Relaxed structures: CdHgZnS3

Films of CdHgZnS3 with (010) faces were cut to different thicknesses. Each has the bulk's composition, and bare surfaces. Indices refer to the conventional cell of the ordered crystal (Cm). The in-plane lattice was held at the bulk's, and all atoms relaxed.

The (010) surface of CdHgZnS3 (Cm), 4.1 Å film, relaxed in PBE (VASP):
12
Lattice="12.2673 0 0 -0.004 5.8173 0 0 0 15.036" pbc="T T F"
S 8.04 4.05 6.308
S 4.218 4.084 6.359
S 0.002 4.326 6.359
Hg 2.043 3.103 7.195
Zn 6.13 3.118 7.176
Cd 10.219 3.133 7.15
Hg 8.179 0.195 7.841
Zn -0.001 0.209 7.86
Cd 4.088 0.224 7.886
S 1.909 1.141 8.728
S 10.354 1.176 8.677
S 6.138 1.418 8.677

The (010) surface of CdHgZnS3 (Cm), 6.1 Å film, relaxed in PBE (VASP):
18
Lattice="12.2673 0 0 -0.004 5.8173 0 0 0 17.072" pbc="T T F"
S 8.032 4.217 6.29
S 4.263 4.269 6.345
S 12.224 4.473 6.469
Cd 10.189 3.087 6.837
Hg 2.073 3.211 6.848
Zn 6.137 3.126 6.939
S 1.941 1.217 8.536
S 10.302 1.203 8.536
S 6.153 1.455 8.536
Hg 8.155 5.5 8.536
Zn 12.262 5.641 8.536
Cd 4.112 5.664 8.536
Zn 6.137 3.126 10.133
Cd 10.189 3.087 10.235
Hg 2.073 3.211 10.224
S 12.224 4.473 10.603
S 4.263 4.269 10.727
S 8.032 4.217 10.782

The (010) surface of CdHgZnS3 (Cm), 8.1 Å film, relaxed in PBE (VASP):
24
Lattice="12.2673 0 0 -0.004 5.8173 0 0 0 19.108" pbc="T T F"
S 4.26 4.22 6.301
S 8.018 4.164 6.277
S 12.242 4.492 6.423
Hg 2.062 3.215 6.954
Cd 10.207 3.168 6.97
Zn 6.121 3.148 7.07
Cd 4.103 5.725 8.341
Hg 8.149 5.722 8.267
Zn 0.01 5.743 8.385
S 1.948 1.262 8.583
S 10.331 1.273 8.608
S 6.123 1.5 8.666
S 12.255 4.409 10.442
S 4.195 4.181 10.501
S 8.079 4.17 10.525
Zn 6.145 2.834 10.723
Hg 2.017 2.814 10.841
Cd 10.239 2.816 10.767
Zn 12.257 0.239 12.038
Cd 4.075 0.259 12.138
Hg 8.198 0.306 12.154
S 6.111 1.583 12.685
S 1.886 1.255 12.831
S 10.396 1.311 12.807
